Relaxed structures: TiSn2Pt2Se10

A uniaxial stress strained TiSn2Pt2Se10 along [1-100]. Positive strain is tensile. Indices refer to the conventional cell of the ordered crystal (P3m1). The atoms and the rest of the lattice relaxed, so that the only stress is the imposed one.

TiSn2Pt2Se10 (P3m1), relaxed in rev-vdW-DF2 (VASP):
{"group": "P3m1", "cell": {"a": 3.772, "c": 28.113}, "sites": [["Pt", "1a", 0, 0, 0.6153], ["Pt", "1a", 0, 0, 0.7924], ["Se", "1b", "1/3", "2/3", 0.0337], ["Se", "1b", "1/3", "2/3", 0.2524], ["Se", "1b", "1/3", "2/3", 0.4737], ["Se", "1b", "1/3", "2/3", 0.6611], ["Se", "1b", "1/3", "2/3", 0.8387], ["Se", "1c", "2/3", "1/3", 0.1363], ["Se", "1c", "2/3", "1/3", 0.3573], ["Se", "1c", "2/3", "1/3", 0.5689], ["Se", "1c", "2/3", "1/3", 0.7465], ["Se", "1c", "2/3", "1/3", 0.931], ["Sn", "1a", 0, 0, 0.1943], ["Sn", "1a", 0, 0, 0.4152], ["Ti", "1a", 0, 0, 0.9832]]}

TiSn2Pt2Se10 (P3m1), relaxed in vdW-DF2 (VASP):
{"group": "P3m1", "cell": {"a": 3.909, "c": 30.22}, "sites": [["Pt", "1a", 0, 0, 0.6113], ["Pt", "1a", 0, 0, 0.7947], ["Se", "1b", "1/3", "2/3", 0.0349], ["Se", "1b", "1/3", "2/3", 0.2506], ["Se", "1b", "1/3", "2/3", 0.4671], ["Se", "1b", "1/3", "2/3", 0.6557], ["Se", "1b", "1/3", "2/3", 0.8393], ["Se", "1c", "2/3", "1/3", 0.1402], ["Se", "1c", "2/3", "1/3", 0.3564], ["Se", "1c", "2/3", "1/3", 0.5665], ["Se", "1c", "2/3", "1/3", 0.7502], ["Se", "1c", "2/3", "1/3", 0.9388], ["Sn", "1a", 0, 0, 0.1954], ["Sn", "1a", 0, 0, 0.4115], ["Ti", "1a", 0, 0, 0.9874]]}

TiSn2Pt2Se10 (P3m1), -1.2% uniaxial strain along [1-100], relaxed in r2SCAN+rVV10 (VASP):
{"group": "Cm", "cell": {"a": 6.403, "b": 3.755, "c": 29.248, "beta": 90.43}, "sites": [["Pt", "2a", 0.0013, 0, 0.2063], ["Pt", "2a", 0.498, 0.5, 0.3859], ["Se", "2a", 0.1638, 0.5, 0.6429], ["Se", "2a", 0.1643, 0.5, 0.4307], ["Se", "2a", 0.1679, 0.5, 0.2507], ["Se", "2a", 0.1685, 0.5, 0.8605], ["Se", "2a", 0.172, 0.5, 0.0642], ["Se", "2a", 0.3288, 0, 0.5326], ["Se", "2a", 0.3312, 0, 0.3416], ["Se", "2a", 0.3334, 0, 0.7503], ["Se", "2a", 0.3349, 0, 0.1616], ["Se", "2a", 0.3369, 0, 0.965], ["Sn", "2a", 0.0009, 0, 0.8055], ["Sn", "2a", 0.4963, 0.5, 0.5879], ["Ti", "2a", 0.0018, 0, 0.0144]]}

TiSn2Pt2Se10 (P3m1), -1.2% uniaxial strain along [1-100], relaxed in rev-vdW-DF2 (VASP):
{"group": "Cm", "cell": {"a": 6.456, "b": 3.786, "c": 28.247, "beta": 90.47}, "sites": [["Pt", "2a", 0.0011, 0, 0.2072], ["Pt", "2a", 0.4999, 0.5, 0.3846], ["Se", "2a", 0.1659, 0.5, 0.6429], ["Se", "2a", 0.1666, 0.5, 0.4311], ["Se", "2a", 0.1677, 0.5, 0.8639], ["Se", "2a", 0.1678, 0.5, 0.2532], ["Se", "2a", 0.1682, 0.5, 0.0688], ["Se", "2a", 0.3311, 0, 0.5268], ["Se", "2a", 0.3328, 0, 0.748], ["Se", "2a", 0.3328, 0, 0.9661], ["Se", "2a", 0.3331, 0, 0.3387], ["Se", "2a", 0.3344, 0, 0.1608], ["Sn", "2a", 0.0002, 0, 0.806], ["Sn", "2a", 0.4986, 0.5, 0.5852], ["Ti", "2a", 0.4996, 0.5, 0.0166]]}

TiSn2Pt2Se10 (P3m1), -1.2% uniaxial strain along [1-100], relaxed in vdW-DF2 (VASP) (doubtful: the cells may differ in a second way, such as a distortion that only some of them made, so their differences needn't come from the stated change):
{"group": "Cm", "cell": {"a": 6.689, "b": 3.922, "c": 30.451, "beta": 90.47}, "sites": [["Pt", "2a", 0.0012, 0, 0.2054], ["Pt", "2a", 0.4966, 0.5, 0.3892], ["Se", "2a", 0.1623, 0.5, 0.6437], ["Se", "2a", 0.1634, 0.5, 0.4338], ["Se", "2a", 0.1685, 0.5, 0.2498], ["Se", "2a", 0.1727, 0.5, 0.8591], ["Se", "2a", 0.1776, 0.5, 0.0608], ["Se", "2a", 0.3265, 0, 0.5336], ["Se", "2a", 0.3295, 0, 0.3448], ["Se", "2a", 0.3344, 0, 0.1609], ["Se", "2a", 0.3363, 0, 0.7492], ["Se", "2a", 0.3457, 0, 0.9645], ["Sn", "2a", 0.0045, 0, 0.8042], ["Sn", "2a", 0.4943, 0.5, 0.5889], ["Ti", "2a", 0.4864, 0.5, 0.0121]]}

TiSn2Pt2Se10 (P3m1), +1.2% uniaxial strain along [1-100], relaxed in r2SCAN+rVV10 (VASP):
{"group": "Cm", "cell": {"a": 6.559, "b": 3.731, "c": 28.867, "beta": 90.36}, "sites": [["Pt", "2a", 0.0005, 0, 0.2072], ["Pt", "2a", 0.4984, 0.5, 0.3849], ["Se", "2a", 0.165, 0.5, 0.5309], ["Se", "2a", 0.1651, 0.5, 0.3406], ["Se", "2a", 0.167, 0.5, 0.75], ["Se", "2a", 0.1674, 0.5, 0.1625], ["Se", "2a", 0.1677, 0.5, 0.9662], ["Se", "2a", 0.3314, 0, 0.4297], ["Se", "2a", 0.3331, 0, 0.6419], ["Se", "2a", 0.3338, 0, 0.2515], ["Se", "2a", 0.3351, 0, 0.861], ["Se", "2a", 0.3357, 0, 0.0658], ["Sn", "2a", 0.001, 0, 0.8056], ["Sn", "2a", 0.4992, 0.5, 0.5866], ["Ti", "2a", 0.4994, 0.5, 0.0156]]}

TiSn2Pt2Se10 (P3m1), +1.2% uniaxial strain along [1-100], relaxed in vdW-DF2 (VASP) (doubtful: the cells may differ in a second way, such as a distortion that only some of them made, so their differences needn't come from the stated change):
{"group": "Cm", "cell": {"a": 6.851, "b": 3.896, "c": 30.15, "beta": 90.16}, "sites": [["Pt", "2a", 0.0044, 0, 0.2062], ["Pt", "2a", 0.4974, 0.5, 0.389], ["Se", "2a", 0.1604, 0.5, 0.5326], ["Se", "2a", 0.1646, 0.5, 0.3447], ["Se", "2a", 0.1709, 0.5, 0.7487], ["Se", "2a", 0.1718, 0.5, 0.1617], ["Se", "2a", 0.1718, 0.5, 0.9649], ["Se", "2a", 0.3273, 0, 0.6432], ["Se", "2a", 0.33, 0, 0.4336], ["Se", "2a", 0.3373, 0, 0.2504], ["Se", "2a", 0.3382, 0, 0.8591], ["Se", "2a", 0.3474, 0, 0.0614], ["Sn", "2a", 0.0046, 0, 0.8039], ["Sn", "2a", 0.4939, 0.5, 0.5882], ["Ti", "2a", 0.4799, 0.5, 0.0126]]}

TiSn2Pt2Se10 (P3m1), +2.4% uniaxial strain along [1-100], relaxed in r2SCAN+rVV10 (VASP):
{"group": "Cm", "cell": {"a": 6.637, "b": 3.721, "c": 28.692, "beta": 90.6}, "sites": [["Pt", "2a", 0.0027, 0, 0.2076], ["Pt", "2a", 0.4964, 0.5, 0.3847], ["Se", "2a", 0.1601, 0.5, 0.5303], ["Se", "2a", 0.1636, 0.5, 0.3405], ["Se", "2a", 0.167, 0.5, 0.7498], ["Se", "2a", 0.1701, 0.5, 0.1629], ["Se", "2a", 0.1718, 0.5, 0.9666], ["Se", "2a", 0.3288, 0, 0.4295], ["Se", "2a", 0.329, 0, 0.6416], ["Se", "2a", 0.3353, 0, 0.2518], ["Se", "2a", 0.3362, 0, 0.861], ["Se", "2a", 0.3405, 0, 0.0662], ["Sn", "2a", 0.0016, 0, 0.8055], ["Sn", "2a", 0.4947, 0.5, 0.5862], ["Ti", "2a", 0.0023, 0, 0.0159]]}

TiSn2Pt2Se10 (P3m1), +2.4% uniaxial strain along [1-100], relaxed in rev-vdW-DF2 (VASP):
{"group": "Cm", "cell": {"a": 6.691, "b": 3.75, "c": 27.835, "beta": 90.59}, "sites": [["Pt", "2a", 0.0034, 0, 0.2082], ["Pt", "2a", 0.4988, 0.5, 0.3849], ["Se", "2a", 0.1598, 0.5, 0.525], ["Se", "2a", 0.1657, 0.5, 0.7472], ["Se", "2a", 0.1661, 0.5, 0.3393], ["Se", "2a", 0.1709, 0.5, 0.1621], ["Se", "2a", 0.1712, 0.5, 0.9667], ["Se", "2a", 0.3274, 0, 0.6418], ["Se", "2a", 0.3312, 0, 0.4312], ["Se", "2a", 0.3343, 0, 0.8637], ["Se", "2a", 0.3359, 0, 0.2539], ["Se", "2a", 0.3401, 0, 0.0695], ["Sn", "2a", 0.4937, 0.5, 0.5838], ["Sn", "2a", 0.4999, 0.5, 0.8055], ["Ti", "2a", 0.0019, 0, 0.0172]]}

TiSn2Pt2Se10 (P3m1), +2.4% uniaxial strain along [1-100], relaxed in vdW-DF2 (VASP) (doubtful: the cells may differ in a second way, such as a distortion that only some of them made, so their differences needn't come from the stated change):
{"group": "Cm", "cell": {"a": 6.932, "b": 3.886, "c": 29.979, "beta": 90.37}, "sites": [["Pt", "2a", 0.0068, 0, 0.2063], ["Pt", "2a", 0.4955, 0.5, 0.3888], ["Se", "2a", 0.1571, 0.5, 0.532], ["Se", "2a", 0.1628, 0.5, 0.3446], ["Se", "2a", 0.1687, 0.5, 0.7485], ["Se", "2a", 0.1743, 0.5, 0.1618], ["Se", "2a", 0.1749, 0.5, 0.9654], ["Se", "2a", 0.3251, 0, 0.643], ["Se", "2a", 0.3279, 0, 0.4334], ["Se", "2a", 0.3375, 0, 0.8592], ["Se", "2a", 0.3397, 0, 0.2506], ["Se", "2a", 0.354, 0, 0.062], ["Sn", "2a", 0.0028, 0, 0.8038], ["Sn", "2a", 0.4912, 0.5, 0.5878], ["Ti", "2a", 0.4818, 0.5, 0.0128]]}

TiSn2Pt2Se10 (P3m1), +2.4% uniaxial strain along [1-100], other dimensions held, relaxed in r2SCAN+rVV10 (VASP):
{"group": "Cm", "cell": {"a": 6.637, "b": 3.742, "c": 29.052, "beta": 90.0}, "sites": [["Pt", "2a", 0.0037, 0, 0.2079], ["Pt", "2a", 0.4947, 0.5, 0.3846], ["Se", "2a", 0.1601, 0.5, 0.5307], ["Se", "2a", 0.1633, 0.5, 0.341], ["Se", "2a", 0.1686, 0.5, 0.7504], ["Se", "2a", 0.1726, 0.5, 0.1639], ["Se", "2a", 0.1762, 0.5, 0.9675], ["Se", "2a", 0.3255, 0, 0.6406], ["Se", "2a", 0.3258, 0, 0.4287], ["Se", "2a", 0.3341, 0, 0.8602], ["Se", "2a", 0.3351, 0, 0.2515], ["Se", "2a", 0.3412, 0, 0.0657], ["Sn", "2a", 0.0013, 0, 0.8053], ["Sn", "2a", 0.4929, 0.5, 0.5859], ["Ti", "2a", 0.0047, 0, 0.0162]]}

TiSn2Pt2Se10 (P3m1), +2.4% uniaxial strain along [1-100], other dimensions held, relaxed in rev-vdW-DF2 (VASP):
{"group": "Cm", "cell": {"a": 6.691, "b": 3.772, "c": 28.118, "beta": 90.0}, "sites": [["Pt", "2a", 0.0046, 0, 0.2083], ["Pt", "2a", 0.4963, 0.5, 0.3843], ["Se", "2a", 0.1573, 0.5, 0.5252], ["Se", "2a", 0.165, 0.5, 0.3392], ["Se", "2a", 0.1683, 0.5, 0.7482], ["Se", "2a", 0.1733, 0.5, 0.1628], ["Se", "2a", 0.177, 0.5, 0.968], ["Se", "2a", 0.3222, 0, 0.6406], ["Se", "2a", 0.3274, 0, 0.4299], ["Se", "2a", 0.334, 0, 0.8634], ["Se", "2a", 0.3358, 0, 0.2534], ["Se", "2a", 0.3426, 0, 0.0696], ["Sn", "2a", 0.0011, 0, 0.8059], ["Sn", "2a", 0.4898, 0.5, 0.5833], ["Ti", "2a", 0.0054, 0, 0.0178]]}

TiSn2Pt2Se10 (P3m1), +2.4% uniaxial strain along [1-100], other dimensions held, relaxed in vdW-DF2 (VASP) (doubtful: the cells may differ in a second way, such as a distortion that only some of them made, so their differences needn't come from the stated change):
{"group": "Cm", "cell": {"a": 6.933, "b": 3.909, "c": 30.218, "beta": 90.0}, "sites": [["Pt", "2a", 0.007, 0, 0.2068], ["Pt", "2a", 0.4964, 0.5, 0.3889], ["Se", "2a", 0.159, 0.5, 0.5322], ["Se", "2a", 0.1645, 0.5, 0.3451], ["Se", "2a", 0.1697, 0.5, 0.7487], ["Se", "2a", 0.1743, 0.5, 0.9658], ["Se", "2a", 0.1754, 0.5, 0.1628], ["Se", "2a", 0.3248, 0, 0.6422], ["Se", "2a", 0.328, 0, 0.433], ["Se", "2a", 0.3361, 0, 0.8585], ["Se", "2a", 0.3391, 0, 0.2506], ["Se", "2a", 0.3521, 0, 0.0616], ["Sn", "2a", 0.0026, 0, 0.8036], ["Sn", "2a", 0.4921, 0.5, 0.5875], ["Ti", "2a", 0.479, 0.5, 0.0129]]}
